Magnetic moments of Cr2Ti4O11 (C2/m)

The starting structure is that of Bi2Ti4O11 (C2/m), with Bi replaced by Cr.

Method
VASP relaxed the atoms and the lattice in PBE+U, with PBE PAW potentials (O, Ti_pv, Cr_pv), a 520 eV cutoff, Gaussian smearing of 0.05 eV, U = 3.7 eV on Cr d and 7×7×7 k-points along the computed cell's own vectors. r2SCAN was run once at that geometry, with no U, from the same starting spins. Its potential for Cr has the 3p shell in the core. The spins are collinear and spin–orbit coupling is left out, so no moment has an orbital part. An atom's moment is the part within a sphere round it, so the atoms' moments needn't add up to the cell's. In a test, such moments on V to Ni lay typically 0.2 to 0.4 μB from measured ordered moments. In a test, a search of spin orders like the one below ended with antiparallel spins for three in four known antiferromagnets, and with parallel ones for seven in eight ferromagnets.

Computing times, on virtual CPUs of a shared server
Method | k-points | Work | Runs | Total CPU time
PBE+U (VASP) | 7×7×7 | 1 cell of 17 atoms, relaxed | 4 | 3.4 h
r2SCAN (VASP) | 7×7×7 | 1 cell of 17 atoms, fixed geometry | 1 | 2 h
A total includes any relaxation, mostly from another method's geometry, and further runs for band edges, spin states, other properties or references, whose cells and meshes can differ.

The PBE+U formation energy is against the pure elements, each relaxed by the same method but with no U on Cr. It includes the fitted corrections of Wang et al. (2021) that the Materials Project uses: −0.687 eV for each O and −1.999 eV for each Cr. In a test on known compounds, such values lay typically 0.05 eV per atom from measured enthalpies, and over 0.18 in one case of ten. It doesn't show whether the crystal is stable against other compounds.

Results
Net spin moment of the 17-atom cell: PBE+U gives 6.00 μB, r2SCAN gives 5.99 μB
Formation energy: PBE+U gives −2.967 eV/atom
Volume: PBE+U gives 12.02 Å³ per atom

In PBE+U the state given has parallel spins, and a gap at the computed k-points. Its spins started with sizes of 0.6 μB on Ti and 4 μB on Cr. The crystal was first relaxed from a start with parallel spins, and one other pattern of signs was then tried at that geometry. The first state is the one given. The other had antiparallel spins that cancel, and lay 17 meV per atom of Cr above it. An order that wasn't tried may lie lower. The relaxation kept the symmetry of the atoms and their starting spins. Any distortions of under 0.02 Å were then averaged out.

Structure
The crystal is monoclinic, C2/m (No. 12), with a = 15.049 Å, b = 3.478 Å, c = 10.203 Å, β = 130.1°. These and the sites are of the conventional cell, and the computed one has 17 atoms.

Element | Site | Position | Spin moment in PBE+U (μB) | Spin moment in r2SCAN (μB)
O | 4i | 0.3056, 0, 0.6287 | −0.14 | −0.11
O | 4i | 0.3644, 0, 0.0891 | 0.00 | 0.00
O | 4i | 0.5610, 0, 0.4345 | −0.05 | −0.04
O | 4i | 0.2105, 0, 0.1774 | 0.00 | 0.00
O | 4i | 0.1354, 0, 0.6848 | 0.00 | 0.01
O | 2b | 0, 1/2, 0 | −0.01 | −0.01
Ti | 4i | 0.3941, 0, 0.2913 | 0.01 | 0.01
Ti | 4i | 0.6546, 0, 0.1077 | 0.01 | 0.01
Cr | 4i | 0.1424, 0, 0.4289 | 3.09 | 3.03